Relaxed structures: Ge3N4

In Ge3N4, one N atom in 16 (site 1 of 4) was replaced by C, O or S. All runs used one cell of 28 atoms, in which the atoms and the lattice relaxed.

C substituting for N (site 1 of 4) in Ge3N4 (P31c), 1 in 16, spin-polarized, relaxed in PBEsol:
28
Lattice="-0.0034 0.0071 5.9863 -4.1632 7.1314 0.011 -4.125 -7.1093 -0.0062" pbc="T T T"
N -4.131 -2.37 0.794
Ge -3.922 -0.564 1.146
Ge -2.693 -3.473 1.168
Ge -5.813 -3.038 1.17
N -5.429 -4.838 1.424
N -5.683 -0.037 1.383
N -5.447 4.825 1.443
N -2.9 -4.339 2.798
N -6.465 -2.424 2.799
C -3.018 -0.285 2.797
Ge -4.467 -5.305 2.94
Ge -1.35 -1.201 2.931
Ge -6.526 -0.581 2.929
N -8.255 0.025 2.946
N -4.165 2.419 3.816
Ge -3.919 0.635 4.192
Ge -5.849 3.072 4.174
Ge -2.716 3.5 4.169
N -5.674 0.078 4.412
N -1.369 2.242 4.406
N -5.439 4.854 4.431
N -3.069 0.375 5.811
N -6.535 2.472 5.791
N -2.895 4.382 5.792
N -0.028 -0.003 5.935
Ge -6.583 0.632 5.924
Ge -1.425 1.194 5.935
Ge -4.489 5.312 5.948

O substituting for N (site 1 of 4) in Ge3N4 (P31c), 1 in 16, relaxed in PBEsol:
28
Lattice="-0.0178 0.0148 5.9959 -4.149 7.1598 0.03 -4.1404 -7.1548 -0.0054" pbc="T T T"
N -4.144 -2.404 0.825
Ge -3.918 -0.61 1.124
Ge -2.707 -3.517 1.173
Ge -5.836 -3.066 1.189
N -5.45 -4.865 1.436
N -5.652 -0.034 1.422
N -5.462 4.846 1.442
N -2.919 -4.375 2.806
N -6.494 -2.439 2.814
O -3.012 -0.318 2.776
Ge -1.333 -1.23 2.913
Ge -4.494 -5.334 2.956
Ge -6.525 -0.59 2.958
N -8.269 0.018 2.972
N -4.175 2.456 3.831
Ge -3.927 0.668 4.21
Ge -5.867 3.094 4.206
Ge -2.715 3.53 4.192
N -1.344 -2.264 4.425
N -5.669 0.058 4.446
N -1.374 2.266 4.428
N -3.054 0.348 5.823
N -6.542 2.471 5.822
N -2.907 4.418 5.811
N -0.039 0.004 5.957
Ge -6.589 0.624 5.957
Ge -1.426 1.213 5.959
Ge -4.505 5.349 5.958

S substituting for N (site 1 of 4) in Ge3N4 (P31c), 1 in 16, relaxed in PBEsol:
28
Lattice="-0.0164 0.0185 6.0991 -4.2301 7.2353 0.0336 -4.1805 -7.2067 -0.0106" pbc="T T T"
N -4.214 -2.457 0.826
Ge -4.099 -0.653 0.956
Ge -2.744 -3.552 1.216
Ge -5.916 -3.119 1.218
N -5.451 -4.908 1.421
N -5.777 -0.028 1.4
N -5.528 4.854 1.452
S -2.933 -0.037 2.752
N -2.96 -4.386 2.877
N -6.588 -2.456 2.858
Ge -4.541 -5.391 2.994
Ge -1.109 -1.378 2.966
Ge -6.563 -0.582 2.998
N -8.299 0.028 3.017
N -4.288 2.562 3.99
Ge -6.015 3.169 4.322
Ge -2.738 3.573 4.288
Ge -4.122 0.816 4.415
N -1.345 -2.28 4.543
N -1.419 2.26 4.479
N -5.786 0.07 4.559
N -3.138 0.384 5.886
N -6.685 2.516 5.938
N -2.928 4.462 5.925
N -0.071 -0.017 6.049
Ge -1.457 1.22 6.042
Ge -6.757 0.66 6.06
Ge -4.552 5.377 6.074
